Relaxed structures: MgCd2ZnTe4

In MgCd2ZnTe4, every Mg atom was replaced by Be or Ca. Each began in the structure of MgCd2ZnTe4, and the atoms and the lattice relaxed within its symmetry.

MgCd2ZnTe4 (R3m), relaxed in BEEF-vdW (VASP):
{"group": "R3m", "cell": {"a": 4.616, "c": 45.353}, "sites": [["Cd", "3a", 0, 0, 0.5009], ["Cd", "3a", 0, 0, 0.9981], ["Mg", "3a", 0, 0, 0.7503], ["Te", "3a", 0, 0, 0.1907], ["Te", "3a", 0, 0, 0.4373], ["Te", "3a", 0, 0, 0.6881], ["Te", "3a", 0, 0, 0.9345], ["Zn", "3a", 0, 0, 0.2502]]}

MgCd2ZnTe4 (R3m), relaxed in r2SCAN+SOC (our DFT code):
{"group": "R3m", "cell": {"a": 4.537, "c": 44.653}, "sites": [["Cd", "3a", 0, 0, 0.0023], ["Cd", "3a", 0, 0, 0.4987], ["Mg", "3a", 0, 0, 0.2498], ["Te", "3a", 0, 0, 0.0657], ["Te", "3a", 0, 0, 0.3124], ["Te", "3a", 0, 0, 0.5621], ["Te", "3a", 0, 0, 0.8091], ["Zn", "3a", 0, 0, 0.7498]]}

MgCd2ZnTe4 (R3m), relaxed in LDA (CP2K):
{"group": "R3m", "cell": {"a": 4.474, "c": 44.054}, "sites": [["Cd", "3a", 0, 0, 0.0027], ["Cd", "3a", 0, 0, 0.4983], ["Mg", "3a", 0, 0, 0.25], ["Te", "3a", 0, 0, 0.066], ["Te", "3a", 0, 0, 0.313], ["Te", "3a", 0, 0, 0.5616], ["Te", "3a", 0, 0, 0.8089], ["Zn", "3a", 0, 0, 0.7496]]}

BeCd2ZnTe4 (R3m), relaxed in r2SCAN (our DFT code):
{"group": "R3m", "cell": {"a": 4.388, "c": 43.641}, "sites": [["Be", "3a", 0, 0, 0.7495], ["Cd", "3a", 0, 0, 0.0009], ["Cd", "3a", 0, 0, 0.4968], ["Te", "3a", 0, 0, 0.1899], ["Te", "3a", 0, 0, 0.4322], ["Te", "3a", 0, 0, 0.6939], ["Te", "3a", 0, 0, 0.9365], ["Zn", "3a", 0, 0, 0.2502]]}

BeCd2ZnTe4 (R3m), relaxed in PBEsol (our DFT code):
{"group": "R3m", "cell": {"a": 4.345, "c": 43.201}, "sites": [["Be", "3a", 0, 0, 0.2502], ["Cd", "3a", 0, 0, 0.5034], ["Cd", "3a", 0, 0, 0.9991], ["Te", "3a", 0, 0, 0.0634], ["Te", "3a", 0, 0, 0.306], ["Te", "3a", 0, 0, 0.568], ["Te", "3a", 0, 0, 0.8102], ["Zn", "3a", 0, 0, 0.7497]]}

BeCd2ZnTe4 (R3m), relaxed in BEEF-vdW (VASP):
{"group": "R3m", "cell": {"a": 4.452, "c": 44.325}, "sites": [["Be", "3a", 0, 0, 0.2505], ["Cd", "3a", 0, 0, 0.5036], ["Cd", "3a", 0, 0, 0.9988], ["Te", "3a", 0, 0, 0.0632], ["Te", "3a", 0, 0, 0.3056], ["Te", "3a", 0, 0, 0.5682], ["Te", "3a", 0, 0, 0.8103], ["Zn", "3a", 0, 0, 0.7498]]}

BeCd2ZnTe4 (R3m), relaxed in r2SCAN+SOC (our DFT code):
{"group": "R3m", "cell": {"a": 4.388, "c": 43.646}, "sites": [["Be", "3a", 0, 0, 0.7495], ["Cd", "3a", 0, 0, 0.0009], ["Cd", "3a", 0, 0, 0.4968], ["Te", "3a", 0, 0, 0.1899], ["Te", "3a", 0, 0, 0.4322], ["Te", "3a", 0, 0, 0.6939], ["Te", "3a", 0, 0, 0.9366], ["Zn", "3a", 0, 0, 0.2502]]}

CaCd2ZnTe4 (R3m), relaxed in r2SCAN (our DFT code):
{"group": "R3m", "cell": {"a": 4.6, "c": 46.468}, "sites": [["Ca", "3a", 0, 0, 0.7489], ["Cd", "3a", 0, 0, 0.5053], ["Cd", "3a", 0, 0, 0.9936], ["Te", "3a", 0, 0, 0.1928], ["Te", "3a", 0, 0, 0.4445], ["Te", "3a", 0, 0, 0.6824], ["Te", "3a", 0, 0, 0.9327], ["Zn", "3a", 0, 0, 0.2498]]}

CaCd2ZnTe4 (R3m), relaxed in PBEsol (our DFT code):
{"group": "R3m", "cell": {"a": 4.546, "c": 46.126}, "sites": [["Ca", "3a", 0, 0, 0.7487], ["Cd", "3a", 0, 0, 0.5054], ["Cd", "3a", 0, 0, 0.9934], ["Te", "3a", 0, 0, 0.1929], ["Te", "3a", 0, 0, 0.4448], ["Te", "3a", 0, 0, 0.6822], ["Te", "3a", 0, 0, 0.9327], ["Zn", "3a", 0, 0, 0.25]]}

CaCd2ZnTe4 (R3m), relaxed in BEEF-vdW (VASP):
{"group": "R3m", "cell": {"a": 4.689, "c": 47.079}, "sites": [["Ca", "3a", 0, 0, 0.7492], ["Cd", "3a", 0, 0, 0.5048], ["Cd", "3a", 0, 0, 0.9942], ["Te", "3a", 0, 0, 0.1925], ["Te", "3a", 0, 0, 0.4436], ["Te", "3a", 0, 0, 0.683], ["Te", "3a", 0, 0, 0.9329], ["Zn", "3a", 0, 0, 0.2499]]}

CaCd2ZnTe4 (R3m), relaxed in r2SCAN+SOC (our DFT code):
{"group": "R3m", "cell": {"a": 4.601, "c": 46.468}, "sites": [["Ca", "3a", 0, 0, 0.2511], ["Cd", "3a", 0, 0, 0.0064], ["Cd", "3a", 0, 0, 0.4947], ["Te", "3a", 0, 0, 0.0673], ["Te", "3a", 0, 0, 0.3176], ["Te", "3a", 0, 0, 0.5555], ["Te", "3a", 0, 0, 0.8072], ["Zn", "3a", 0, 0, 0.7502]]}

CaCd2ZnTe4 (R3m), relaxed in LDA (CP2K):
{"group": "R3m", "cell": {"a": 4.514, "c": 45.772}, "sites": [["Ca", "3a", 0, 0, 0.2514], ["Cd", "3a", 0, 0, 0.0065], ["Cd", "3a", 0, 0, 0.4947], ["Te", "3a", 0, 0, 0.0674], ["Te", "3a", 0, 0, 0.3176], ["Te", "3a", 0, 0, 0.5556], ["Te", "3a", 0, 0, 0.807], ["Zn", "3a", 0, 0, 0.7499]]}
